Crystal record: In2Ga6P6SbAs (P1)

This crystal was modelled from InGa3P3As (Cm; itself made from GaP by substitution) by replacing 50% of the As by Sb in an ordered pattern.

r2SCAN: meta-GGA DFT (VASP), gave the structure
HSE06@PBE: hybrid DFT (GPAW), at the r2SCAN geometry
PBEsol: plane-wave DFT (VASP), relaxed for itself

Computing times, on virtual CPUs of a shared Intel Xeon server
Method | k-points | One run
r2SCAN (VASP) | 4×4×4 | not given
PBEsol (VASP) | 4×4×4 | not given
revTPSS (VASP) | 4×4×4 | not given
HSE06@PBE (GPAW) | 2×2×2 | 1.8 min on 4 CPUs
One run is the wall time to compute the 16-atom cell from scratch, at fixed geometry with those k-points, plus any analysis of its bands, orbitals and charges, which differs between methods.

The formation energy's elemental references include orthorhombic P.

Triclinic, P1 (No. 1), with a = 6.957 Å, b = 8.011 Å, c = 8.025 Å, α = 60.1°, β = 73.3°, γ = 73.3°
P (0.398, 0.933, 0.434), (0.398, 0.434, 0.433), (0.867, 0.681, 0.701), (0.863, 0.187, 0.699), (0.867, 0.196, 0.178), (0.870, 0.691, 0.179)
Ga (0.968, 0.006, 0.004), (0.989, 0.503, 0.000), (0.507, 0.744, 0.740), (0.505, 0.264, 0.739), (0.507, 0.248, 0.252), (0.512, 0.739, 0.262)
Sb (0.365, 0.939, 0.940)
As (0.369, 0.438, 0.939)
In (0.005, 0.998, 0.500), (0.011, 0.499, 0.499)

Property | r2SCAN | HSE06@PBE | PBEsol
Band gap (eV) | 1.04 | 1.38 | 0.62
Formation energy (eV/atom) | −0.412 | n/a | −0.284
Volume per atom (Å³) | 22.85 | n/a | 22.63
Harmonic-mean electron mass (m_e) | 0.104 | n/a | 0.071

In r2SCAN the gap is direct in this ordered cell; the conduction edge is mainly Ga s and P s.

At 0 K, the machine-learned potential MACE-MPA-0 finds no imaginary vibration at the zone centre. Its r2SCAN energy of mixing from InGa3P3As and InGa3P3Sb in the P1 structure is +3 meV/atom.